Relaxed structures: SiC

Films of SiC with (110) faces were cut to different thicknesses. Hydrogen caps every broken bond. The in-plane lattice was held at the bulk's, and all atoms relaxed.

The (110) surface of SiC (F-43m), 4.6 Å film, hydrogen-capped, relaxed in r2SCAN (VASP):
10
Lattice="4.3552 0 0 0 3.0796 0 0 0 18.4829" pbc="T T F"
H 2.991 1.54 6.482
H 0.491 0 6.829
C 1.107 0 7.739
Si 2.157 1.54 7.718
Si 4.336 0 9.241
C 3.26 1.54 9.241
C 1.107 0 10.744
Si 2.157 1.54 10.765
H 0.491 0 11.654
H 2.991 1.54 12.001

The (110) surface of SiC (F-43m), 6.2 Å film, hydrogen-capped, relaxed in LDA (GPAW):
12
Lattice="4.338 0 0 0 3.0675 0 0 0 20.024" pbc="T T F"
H 3.012 1.534 6.482
H 0.461 0 6.838
C 1.102 0 7.743
Si 2.153 1.534 7.723
Si 4.325 0 9.248
C 3.246 1.534 9.243
C 1.077 0 10.781
Si 2.156 1.534 10.776
Si 4.322 0 12.301
C 3.271 1.534 12.281
H 2.63 1.534 13.186
H 0.843 0 13.542

The (110) surface of SiC (F-43m), 7.7 Å film, hydrogen-capped, relaxed in r2SCAN (VASP):
14
Lattice="4.3552 0 0 0 3.0796 0 0 0 21.5652" pbc="T T F"
H 2.992 1.54 6.48
H 0.492 0 6.834
C 1.112 0 7.741
Si 2.162 1.54 7.719
Si 4.345 0 9.245
C 3.262 1.54 9.242
C 1.081 0 10.783
Si 2.169 1.54 10.783
Si 4.345 0 12.32
C 3.262 1.54 12.323
C 1.112 0 13.824
Si 2.162 1.54 13.846
H 0.492 0 14.731
H 2.992 1.54 15.085
